Computed properties of SrCoIn2 (Cmcm)

SrCoIn2 was derived from SrIrIn2 (Cmcm) by replacing Ir by Co.

How was it computed?
We optimised the atoms and lattice with plane-wave r2SCAN in our DFT code, keeping the symmetry. For comparison we relaxed it with the hybrid HSE06 (our DFT code) and PBEsol (our DFT code).

Computing times, on virtual CPUs of a shared AMD EPYC server
Method | k-points | One run
r2SCAN (our DFT code) | 9×9×5 | 2 min on 1 CPU
PBEsol (our DFT code) | 9×9×5 | 70 s on 1 CPU
v2-sregTM (VASP) | 9×9×5 | not given
r2SCAN+rVV10 (our DFT code) | 9×9×5 | 63 s on 1 CPU
HSE06 (our DFT code) | 7×7×4 | 53 s on 6 CPUs
One run is the wall time to compute the 8-atom cell from scratch, at fixed geometry with those k-points, plus any analysis of its bands, orbitals and charges, which differs between methods.

The properties listed below are for a state with no moment on Co. HSE06 tends to make a metal's bands too wide and its moments too large, so a GGA is often nearer to measurement. The density of states is a broadened average over interpolated bands, and can be 20% or more from the value at the Fermi level itself.

What does the calculation predict?
Property | Method and value
Formation energy (eV/atom) | r2SCAN gives −0.150, HSE06 gives 0.004, PBEsol gives −0.180
Volume per atom (Å³) | r2SCAN gives 23.46, HSE06 gives 23.39, PBEsol gives 22.53
Bulk modulus (GPa) | PBEsol gives 53
Density of states within 0.4 eV of E_F (states/eV per atom) | r2SCAN gives 0.87, HSE06 gives 0.55, PBEsol gives 0.91
Shear modulus (GPa) | PBEsol gives 29
Debye temperature from elasticity (K) | PBEsol gives 241

It has no band gap in r2SCAN. It has none in HSE06 either.

What is known of its stability?
At 0 K, r2SCAN finds no imaginary vibration at the zone centre.

Where are the atoms?
The crystal is orthorhombic (Cmcm). Its primitive cell in JSON:
{"lattice_angstrom": [[2.1715, -5.6562, 0.0], [2.1715, 5.6562, 0.0], [0.0, 0.0, 7.6409]], "species": ["Sr", "Sr", "In", "In", "In", "In", "Co", "Co"], "fractional": [[0.9482, 0.0518, 0.25], [0.0518, 0.9482, 0.75], [0.6652, 0.3348, 0.056], [0.3348, 0.6652, 0.944], [0.3348, 0.6652, 0.556], [0.6652, 0.3348, 0.444], [0.2192, 0.7808, 0.25], [0.7808, 0.2192, 0.75]]}